Relaxed structures: GaAlNAs

Shear strain was applied to GaAlNAs between [0001] and [1-100]. The strain is the decrease of the right angle between them, in hundredths of a radian. Indices refer to the conventional cell of the ordered crystal (P3m1). Only the atoms relaxed in the strained cells.

GaAlNAs (P3m1), +1.5% shear strain between [0001] and [1-100], relaxed in PBE (VASP):
{"group": "Cm", "cell": {"a": 6.27, "b": 3.62, "c": 6.033, "beta": 90.86}, "sites": [["Al", "2a", 0.3328, 0, 0.0548], ["As", "2a", 0.4975, 0.5, 0.8686], ["Ga", "2a", 0.0019, 0, 0.4587], ["N", "2a", 0.3345, 0, 0.3679]]}

GaAlNAs (P3m1), +3% shear strain between [0001] and [1-100], relaxed in PBE (VASP):
{"group": "Cm", "cell": {"a": 6.27, "b": 3.62, "c": 6.034, "beta": 91.72}, "sites": [["Al", "2a", 0.3321, 0, 0.0548], ["As", "2a", 0.4948, 0.5, 0.8685], ["Ga", "2a", 0.0039, 0, 0.4587], ["N", "2a", 0.3359, 0, 0.3679]]}

GaAlNAs (P3m1), +4.5% shear strain between [0001] and [1-100], relaxed in PBE (VASP):
{"group": "Cm", "cell": {"a": 6.271, "b": 3.62, "c": 6.035, "beta": 92.58}, "sites": [["Al", "2a", 0.3315, 0, 0.0548], ["As", "2a", 0.492, 0.5, 0.8683], ["Ga", "2a", 0.0059, 0, 0.4589], ["N", "2a", 0.3373, 0, 0.368]]}
